Relaxed structures: Ti

In pure Ti, every Ti atom was replaced by Nb, Mo or Ta. Each began in the structure of Ti, and the atoms and the lattice relaxed within its symmetry.

Nb (P6/mmm), unstable to distortion according to a learned potential, relaxed in PBEsol (VASP):
{"group": "P6/mmm", "cell": {"a": 4.823, "c": 2.65}, "sites": [["Nb", "1a", 0, 0, 0], ["Nb", "2d", "1/3", "2/3", 0.5]]}

Mo (P6/mmm), unstable to distortion according to a learned potential, relaxed in PBEsol (VASP):
{"group": "P6/mmm", "cell": {"a": 4.627, "c": 2.533}, "sites": [["Mo", "1a", 0, 0, 0], ["Mo", "2d", "1/3", "2/3", 0.5]]}

Mo (P6/mmm), unstable to distortion according to a learned potential, relaxed in PBE (GPAW):
{"group": "P6/mmm", "cell": {"a": 4.667, "c": 2.561}, "sites": [["Mo", "1a", 0, 0, 0], ["Mo", "2d", "1/3", "2/3", 0.5]]}

Ta (P6/mmm), unstable to distortion according to a learned potential, relaxed in PBEsol (VASP):
{"group": "P6/mmm", "cell": {"a": 4.807, "c": 2.699}, "sites": [["Ta", "1a", 0, 0, 0], ["Ta", "2d", "1/3", "2/3", 0.5]]}
